Relaxed structures: SnSi3O8

Biaxial strain was applied to SnSi3O8 in the (100) plane. Positive strain is tensile. Indices refer to the conventional cell of the ordered crystal (C2/m). On the tetragonal axes of the simpler crystal in which Si and Sn aren't told apart, (100) is of the type {100}. The atoms and the rest of the lattice relaxed, so that the only stress is the imposed one.

SnSi3O8 (C2/m), relaxed in WC (SIESTA):
{"group": "C2/m", "cell": {"a": 8.578, "b": 5.734, "c": 4.371, "beta": 91.68}, "sites": [["O", "4i", 0.1523, 0.5, 0.6467], ["O", "4i", 0.1581, 0, 0.7101], ["O", "8j", 0.1032, 0.2203, 0.2037], ["Si", "2a", 0, 0, 0], ["Si", "4f", 0.25, 0.25, 0.5], ["Sn", "2b", 0, 0.5, 0]]}

SnSi3O8 (C2/m), -0.5% biaxial strain in the (100) plane, relaxed in r2SCAN (VASP):
{"group": "C2/m", "cell": {"a": 8.602, "b": 5.637, "c": 4.325, "beta": 91.67}, "sites": [["O", "4i", 0.1546, 0.5, 0.6532], ["O", "4i", 0.1586, 0, 0.7108], ["O", "8j", 0.1022, 0.2218, 0.2059], ["Si", "2a", 0, 0, 0], ["Si", "4f", 0.25, 0.25, 0.5], ["Sn", "2b", 0, 0.5, 0]]}

SnSi3O8 (C2/m), -0.5% biaxial strain in the (100) plane, relaxed in PBE (VASP):
{"group": "C2/m", "cell": {"a": 8.709, "b": 5.683, "c": 4.377, "beta": 91.71}, "sites": [["O", "4i", 0.1548, 0.5, 0.6523], ["O", "4i", 0.1593, 0, 0.7096], ["O", "8j", 0.1018, 0.2215, 0.2051], ["Si", "2a", 0, 0, 0], ["Si", "4f", 0.25, 0.25, 0.5], ["Sn", "2b", 0, 0.5, 0]]}

SnSi3O8 (C2/m), -0.5% biaxial strain in the (100) plane, relaxed in WC (SIESTA):
{"group": "C2/m", "cell": {"a": 8.622, "b": 5.706, "c": 4.348, "beta": 91.65}, "sites": [["O", "4i", 0.1533, 0.5, 0.6488], ["O", "4i", 0.1591, 0, 0.7117], ["O", "8j", 0.1024, 0.2203, 0.2056], ["Si", "2a", 0, 0, 0], ["Si", "4f", 0.25, 0.25, 0.5], ["Sn", "2b", 0, 0.5, 0]]}

SnSi3O8 (C2/m), +0.5% biaxial strain in the (100) plane, relaxed in r2SCAN (VASP):
{"group": "C2/m", "cell": {"a": 8.518, "b": 5.694, "c": 4.368, "beta": 91.74}, "sites": [["O", "4i", 0.1529, 0.5, 0.6497], ["O", "4i", 0.1571, 0, 0.7085], ["O", "8j", 0.1035, 0.2219, 0.203], ["Si", "2a", 0, 0, 0], ["Si", "4f", 0.25, 0.25, 0.5], ["Sn", "2b", 0, 0.5, 0]]}

SnSi3O8 (C2/m), +0.5% biaxial strain in the (100) plane, relaxed in PBE (VASP):
{"group": "C2/m", "cell": {"a": 8.624, "b": 5.74, "c": 4.421, "beta": 91.77}, "sites": [["O", "4i", 0.1532, 0.5, 0.649], ["O", "4i", 0.1579, 0, 0.7076], ["O", "8j", 0.103, 0.2216, 0.2025], ["Si", "2a", 0, 0, 0], ["Si", "4f", 0.25, 0.25, 0.5], ["Sn", "2b", 0, 0.5, 0]]}

SnSi3O8 (C2/m), +0.5% biaxial strain in the (100) plane, relaxed in WC (SIESTA):
{"group": "C2/m", "cell": {"a": 8.532, "b": 5.763, "c": 4.392, "beta": 91.7}, "sites": [["O", "4i", 0.1513, 0.5, 0.6447], ["O", "4i", 0.1572, 0, 0.7086], ["O", "8j", 0.1041, 0.2204, 0.202], ["Si", "2a", 0, 0, 0], ["Si", "4f", 0.25, 0.25, 0.5], ["Sn", "2b", 0, 0.5, 0]]}

SnSi3O8 (C2/m), +1% biaxial strain in the (100) plane, relaxed in r2SCAN (VASP):
{"group": "C2/m", "cell": {"a": 8.478, "b": 5.722, "c": 4.39, "beta": 91.78}, "sites": [["O", "4i", 0.1522, 0.5, 0.6483], ["O", "4i", 0.1565, 0, 0.7076], ["O", "8j", 0.104, 0.2219, 0.2019], ["Si", "2a", 0, 0, 0], ["Si", "4f", 0.25, 0.25, 0.5], ["Sn", "2b", 0, 0.5, 0]]}

SnSi3O8 (C2/m), +1% biaxial strain in the (100) plane, relaxed in PBE (VASP):
{"group": "C2/m", "cell": {"a": 8.583, "b": 5.769, "c": 4.443, "beta": 91.81}, "sites": [["O", "4i", 0.1526, 0.5, 0.6476], ["O", "4i", 0.1573, 0, 0.7068], ["O", "8j", 0.1035, 0.2216, 0.2014], ["Si", "2a", 0, 0, 0], ["Si", "4f", 0.25, 0.25, 0.5], ["Sn", "2b", 0, 0.5, 0]]}

SnSi3O8 (C2/m), +1% biaxial strain in the (100) plane, relaxed in WC (SIESTA):
{"group": "C2/m", "cell": {"a": 8.489, "b": 5.792, "c": 4.414, "beta": 91.73}, "sites": [["O", "4i", 0.1505, 0.5, 0.6431], ["O", "4i", 0.1565, 0, 0.7075], ["O", "8j", 0.1048, 0.2205, 0.2006], ["Si", "2a", 0, 0, 0], ["Si", "4f", 0.25, 0.25, 0.5], ["Sn", "2b", 0, 0.5, 0]]}

SnSi3O8 (C2/m), +1% biaxial strain in the (100) plane, other dimensions held, relaxed in r2SCAN (VASP):
{"group": "C2/m", "cell": {"a": 8.56, "b": 5.722, "c": 4.39, "beta": 91.72}, "sites": [["O", "4i", 0.1534, 0.5, 0.6499], ["O", "4i", 0.1573, 0, 0.7081], ["O", "8j", 0.1032, 0.2221, 0.2028], ["Si", "2a", 0, 0, 0], ["Si", "4f", 0.25, 0.25, 0.5], ["Sn", "2b", 0, 0.5, 0]]}

SnSi3O8 (C2/m), +1% biaxial strain in the (100) plane, other dimensions held, relaxed in PBE (VASP):
{"group": "C2/m", "cell": {"a": 8.666, "b": 5.769, "c": 4.443, "beta": 91.76}, "sites": [["O", "4i", 0.1537, 0.5, 0.6491], ["O", "4i", 0.1581, 0, 0.707], ["O", "8j", 0.1027, 0.2217, 0.2021], ["Si", "2a", 0, 0, 0], ["Si", "4f", 0.25, 0.25, 0.5], ["Sn", "2b", 0, 0.5, 0]]}

SnSi3O8 (C2/m), +1% biaxial strain in the (100) plane, other dimensions held, relaxed in WC (SIESTA):
{"group": "C2/m", "cell": {"a": 8.579, "b": 5.792, "c": 4.414, "beta": 91.7}, "sites": [["O", "4i", 0.1519, 0.5, 0.6452], ["O", "4i", 0.1575, 0, 0.7084], ["O", "8j", 0.1037, 0.2206, 0.2019], ["Si", "2a", 0, 0, 0], ["Si", "4f", 0.25, 0.25, 0.5], ["Sn", "2b", 0, 0.5, 0]]}
